Relaxed structures: Zr2Sn2SSe7

Sheets with different numbers of layers were taken from layered Zr2Sn2SSe7, stacked as in the bulk. Each sheet stands free in vacuum, and its atoms and in-plane lattice relaxed.

Zr2Sn2SSe7 (Cm), relaxed in PBE+D3(BJ) (VASP):
{"group": "Cm", "cell": {"a": 11.924, "b": 7.516, "c": 8.779, "beta": 130.73}, "sites": [["S", "2a", 0.2851, 0, 0.3292], ["Se", "2a", 0.2049, 0, 0.6757], ["Se", "2a", 0.2108, 0.5, 0.6832], ["Se", "2a", 0.2958, 0.5, 0.3231], ["Se", "4b", 0.0509, 0.2508, 0.8303], ["Se", "4b", 0.4475, 0.2502, 0.1627], ["Sn", "4b", 0.2465, 0.251, 0.4971], ["Zr", "2a", 0.0001, 0.5, 0.9974], ["Zr", "2a", 0.0136, 0, 0.0111]]}

A sheet of Zr2Sn2SSe7 (Cm), 1 layer, relaxed in PBE+D3(BJ) (VASP):
12
Lattice="7.6284 0.0166 0 -3.6617 6.4994 0 0 0 16.2087" pbc="T T F"
Se 1.833 1.033 6.503
Se 5.838 1.142 6.505
Se 0.051 4.31 6.467
Se 4.002 4.401 6.505
Sn 3.84 0.032 8
Sn 2.017 3.268 8
Zr -1.817 3.257 8.183
Zr 3.912 6.485 8.271
S 1.99 5.403 9.512
Se 0.056 2.182 9.747
Se 3.845 2.166 9.685
Se -1.767 5.417 9.747

A sheet of Zr2Sn2SSe7 (Cm), 2 layers, relaxed in PBE+D3(BJ) (VASP):
24
Lattice="7.6257 0.0124 0 -3.664 6.5035 0 0 0 22.1572" pbc="T T F"
Se 5.816 1.128 6.441
Se 0.026 4.298 6.421
Se 3.978 4.39 6.441
Se 1.809 1.019 6.456
Sn 3.825 0.021 7.94
Sn 2 3.261 7.94
Zr 5.773 3.253 8.131
Zr 3.871 6.465 8.21
S 1.96 5.388 9.466
Se 3.816 2.15 9.631
Se 0.025 2.164 9.679
Se -1.8 5.404 9.679
Se 1.773 0.999 12.5
Se 5.647 1.041 12.493
Se -0.103 4.226 12.522
Se 3.816 4.29 12.493
Sn 1.825 3.182 14.088
Sn 0.003 6.415 14.088
Zr 3.823 6.438 14.099
Zr 5.584 3.146 14.195
S 3.689 2.079 15.535
Se -0.132 2.058 15.738
Se -1.972 5.325 15.738
Se 1.888 5.348 15.71
